Relaxed structures: GaN

Biaxial strain was applied to GaN in the (110) plane. Positive strain is tensile. The atoms and the rest of the lattice relaxed, so that the only stress is the imposed one.

GaN (F-43m), relaxed in rev-vdW-DF2 (CP2K):
{"group": "F-43m", "cell": {"a": 4.554}, "sites": [["Ga", "4a", 0, 0, 0], ["N", "4c", 0.25, 0.25, 0.25]]}

GaN (F-43m), +1% biaxial strain in the (110) plane, relaxed in LDA (GPAW):
{"group": "Imm2", "cell": {"a": 3.172, "b": 3.225, "c": 4.56}, "sites": [["Ga", "2a", 0, 0, 0.0013], ["N", "2b", 0, 0.5, 0.2487]]}

GaN (F-43m), +1% biaxial strain in the (110) plane, relaxed in r2SCAN+D4 (VASP):
{"group": "Imm2", "cell": {"a": 3.158, "b": 3.207, "c": 4.536}, "sites": [["Ga", "2a", 0, 0, 0.0011], ["N", "2b", 0, 0.5, 0.2489]]}

GaN (F-43m), +1% biaxial strain in the (110) plane, relaxed in rev-vdW-DF2 (CP2K):
{"group": "Imm2", "cell": {"a": 3.203, "b": 3.252, "c": 4.599}, "sites": [["Ga", "2a", 0, 0, 0.001], ["N", "2b", 0, 0.5, 0.249]]}

GaN (F-43m), +2% biaxial strain in the (110) plane, relaxed in LDA (GPAW):
{"group": "Imm2", "cell": {"a": 3.154, "b": 3.256, "c": 4.605}, "sites": [["Ga", "2a", 0, 0, 0.0024], ["N", "2b", 0, 0.5, 0.2476]]}

GaN (F-43m), +2% biaxial strain in the (110) plane, relaxed in r2SCAN+D4 (VASP):
{"group": "Imm2", "cell": {"a": 3.142, "b": 3.239, "c": 4.581}, "sites": [["Ga", "2a", 0, 0, 0.0021], ["N", "2b", 0, 0.5, 0.2479]]}

GaN (F-43m), +2% biaxial strain in the (110) plane, relaxed in rev-vdW-DF2 (CP2K):
{"group": "Imm2", "cell": {"a": 3.188, "b": 3.284, "c": 4.645}, "sites": [["Ga", "2a", 0, 0, 0.0018], ["N", "2b", 0, 0.5, 0.2482]]}

GaN (F-43m), +3% biaxial strain in the (110) plane, relaxed in LDA (GPAW):
{"group": "Imm2", "cell": {"a": 3.137, "b": 3.288, "c": 4.65}, "sites": [["Ga", "2a", 0, 0, 0.9967], ["N", "2b", 0, 0.5, 0.7533]]}

GaN (F-43m), +3% biaxial strain in the (110) plane, relaxed in r2SCAN+D4 (VASP):
{"group": "Imm2", "cell": {"a": 3.129, "b": 3.271, "c": 4.625}, "sites": [["Ga", "2a", 0, 0, 0.0029], ["N", "2b", 0, 0.5, 0.2471]]}

GaN (F-43m), +3% biaxial strain in the (110) plane, relaxed in rev-vdW-DF2 (CP2K):
{"group": "Imm2", "cell": {"a": 3.174, "b": 3.317, "c": 4.69}, "sites": [["Ga", "2a", 0, 0, 0.0025], ["N", "2b", 0, 0.5, 0.2475]]}

GaN (F-43m), +3% biaxial strain in the (110) plane, other dimensions held, relaxed in LDA (GPAW):
{"group": "Imm2", "cell": {"a": 3.193, "b": 3.288, "c": 4.65}, "sites": [["Ga", "2a", 0, 0, 0.9981], ["N", "2b", 0, 0.5, 0.7519]]}

GaN (F-43m), +3% biaxial strain in the (110) plane, other dimensions held, relaxed in r2SCAN+D4 (VASP):
{"group": "Imm2", "cell": {"a": 3.175, "b": 3.271, "c": 4.625}, "sites": [["Ga", "2a", 0, 0, 0.0019], ["N", "2b", 0, 0.5, 0.2481]]}

GaN (F-43m), +3% biaxial strain in the (110) plane, other dimensions held, relaxed in rev-vdW-DF2 (CP2K):
{"group": "Imm2", "cell": {"a": 3.22, "b": 3.317, "c": 4.69}, "sites": [["Ga", "2a", 0, 0, 0.0015], ["N", "2b", 0, 0.5, 0.2485]]}
